Relaxed structures: HfNiGe2

Films of HfNiGe2 with (100) faces were cut to different thicknesses. Each has the bulk's composition, and bare surfaces. Indices refer to the conventional cell of the ordered crystal (P4/nmm). The in-plane lattice was held at the bulk's, and all atoms relaxed.

The (100) surface of HfNiGe2 (P4/nmm), 3.8 Å film, relaxed in PBEsol:
8
Lattice="3.7819 0 0 0 8.6602 0 0 0 14.891" pbc="T T F"
Ge 1.891 7.759 5.973
Ni 0 0.217 6.611
Ge 0 4.099 6.611
Hf 1.891 2.051 7.119
Hf 0 6.609 7.772
Ge 1.891 4.561 8.28
Ni 1.891 8.444 8.28
Ge 0 0.901 8.918

The (100) surface of HfNiGe2 (P4/nmm), 5.7 Å film, relaxed in PBEsol:
12
Lattice="3.7819 0 0 0 8.6602 0 0 0 16.7819" pbc="T T F"
Ge 1.891 7.399 6.335
Hf 1.891 2.056 6.522
Ge 0 4.2 6.477
Ni 0 0.025 6.647
Ge 0 1.598 8.391
Ge 1.891 4.291 8.391
Hf 0 6.498 8.391
Ni 1.891 8.635 8.391
Ni 0 0.025 10.135
Hf 1.891 2.056 10.26
Ge 0 4.2 10.304
Ge 1.891 7.399 10.447

The (100) surface of HfNiGe2 (P4/nmm), 5.7 Å film, relaxed in r2SCAN:
12
Lattice="3.7926 0 0 0 8.7793 0 0 0 16.7819" pbc="T T F"
Ge 1.896 7.571 6.301
Hf 1.896 2.09 6.526
Ge 0 4.238 6.481
Ni 0 0.023 6.643
Ge 0 1.57 8.391
Ge 1.896 4.34 8.391
Hf 0 6.561 8.391
Ni 1.896 8.731 8.391
Ni 0 0.023 10.139
Hf 1.896 2.09 10.256
Ge 0 4.238 10.301
Ge 1.896 7.571 10.481

The (100) surface of HfNiGe2 (P4/nmm), 7.6 Å film, relaxed in PBEsol:
16
Lattice="3.7819 0 0 0 8.6602 0 0 0 18.6729" pbc="T T F"
Ge 1.891 7.601 6.307
Ge 0 4.229 6.511
Hf 1.891 2.049 6.623
Ni 0 0.165 6.748
Hf 0 6.497 8.156
Ge 1.891 4.291 8.305
Ni 1.891 0.072 8.45
Ge 0 1.615 8.554
Ge 1.891 7.045 10.119
Ni 0 8.588 10.222
Ge 0 4.37 10.368
Hf 1.891 2.163 10.517
Ni 1.891 8.496 11.925
Hf 0 6.611 12.05
Ge 1.891 4.431 12.162
Ge 0 1.06 12.366

The (100) surface of HfNiGe2 (P4/nmm), 7.6 Å film, relaxed in r2SCAN:
16
Lattice="3.7926 0 0 0 8.7793 0 0 0 18.6729" pbc="T T F"
Ge 1.896 7.775 6.311
Ge 0 4.273 6.503
Hf 1.896 2.091 6.632
Ni 0 0.189 6.77
Hf 0 6.566 8.114
Ge 1.896 4.349 8.282
Ni 1.896 0.09 8.465
Ge 0 1.615 8.577
Ge 1.896 7.164 10.096
Ni 0 8.69 10.208
Ge 0 4.431 10.391
Hf 1.896 2.213 10.559
Ni 1.896 8.591 11.903
Hf 0 6.688 12.04
Ge 1.896 4.506 12.17
Ge 0 1.004 12.362

The (100) surface of HfNiGe2 (P4/nmm), 9.5 Å film, relaxed in PBEsol:
20
Lattice="3.7819 0 0 0 8.6602 0 0 0 20.5638" pbc="T T F"
Ge 1.891 7.501 6.283
Ge 0 4.212 6.465
Hf 1.891 2.028 6.617
Ni 0 0.058 6.687
Ge 1.891 4.318 8.281
Hf 0 6.488 8.25
Ni 1.891 8.62 8.45
Ge 0 1.489 8.484
Hf 1.891 2.217 10.282
Ge 0 4.374 10.282
Ge 1.891 7.099 10.282
Ni 0 8.563 10.282
Ge 0 1.489 12.08
Ni 1.891 8.62 12.114
Ge 1.891 4.318 12.283
Hf 0 6.488 12.313
Ni 0 0.058 13.877
Hf 1.891 2.028 13.947
Ge 0 4.212 14.099
Ge 1.891 7.501 14.281

The (100) surface of HfNiGe2 (P4/nmm), 9.5 Å film, relaxed in r2SCAN:
20
Lattice="3.7926 0 0 0 8.7793 0 0 0 20.5638" pbc="T T F"
Ge 1.896 7.688 6.246
Ge 0 4.258 6.454
Hf 1.896 2.067 6.634
Ni 0 0.066 6.696
Hf 0 6.553 8.212
Ge 1.896 4.376 8.262
Ge 0 1.46 8.502
Ni 1.896 8.717 8.451
Hf 1.896 2.269 10.282
Ge 0 4.444 10.282
Ge 1.896 7.211 10.282
Ni 0 8.648 10.282
Ge 0 1.46 12.062
Ni 1.896 8.717 12.113
Ge 1.896 4.376 12.302
Hf 0 6.553 12.352
Ni 0 0.066 13.868
Hf 1.896 2.067 13.93
Ge 0 4.258 14.11
Ge 1.896 7.688 14.318
